Computed properties of In7P5Sb2 (R3m)

The starting structure is that of InP (F-43m), with 2/7 of the P replaced by Sb in one ordered arrangement.

Method
Structure relaxed by r2SCAN in the program VASP. Relaxed separately: PBEsol (VASP) and the machine-learned potential SevenNet-0.

Computing times, on virtual CPUs of a shared Intel Xeon server
Method | k-points | One run
r2SCAN (VASP) | 6×6×6 | 4.1 min on 8 CPUs
PBEsol (VASP) | 6×6×6 | 3.7 min on 6 CPUs
r2SCAN+D3(BJ) (VASP) | 6×6×6 | 22 min on 6 CPUs
HSE06 (VASP) | 4×4×4 | 36 min on 16 CPUs
SevenNet-0 | n/a | under 1 s on 1 CPU
One run is the wall time to compute the 14-atom cell from scratch, at fixed geometry with those k-points, plus any analysis of its bands, orbitals and charges, which differs between methods.

The formation energy's elemental references include orthorhombic P.

Properties
Property | Method and value
Formation energy (eV/atom) | r2SCAN gives −0.280, PBEsol gives −0.117, SevenNet-0 gives −0.155
Volume per atom (Å³) | r2SCAN gives 28.29, PBEsol gives 27.89, SevenNet-0 gives 29.10
Bulk modulus (GPa) | SevenNet-0 gives 44

It has no band gap in r2SCAN.

Stability
At 0 K, SevenNet-0 finds no imaginary vibration in a supercell of 56 atoms.

Structure
data_In7P5Sb2
_symmetry_space_group_name_H-M 'R3m'
_symmetry_Int_Tables_number 160
_cell_length_a 4.303
_cell_length_b 4.303
_cell_length_c 74.105
_cell_angle_alpha 90
_cell_angle_beta 90
_cell_angle_gamma 120
loop_
_atom_site_label
_atom_site_fract_x
_atom_site_fract_y
_atom_site_fract_z
P1 0 0 0.0358
P2 0 0 0.7477
P3 0 0 0.1798
P4 0 0 0.8918
P5 0 0 0.3239
In1 0 0 0.0012
In2 0 0 0.7131
In3 0 0 0.4251
In4 0 0 0.1454
In5 0 0 0.8571
In6 0 0 0.5691
In7 0 0 0.2895
Sb1 0 0 0.4632
Sb2 0 0 0.6072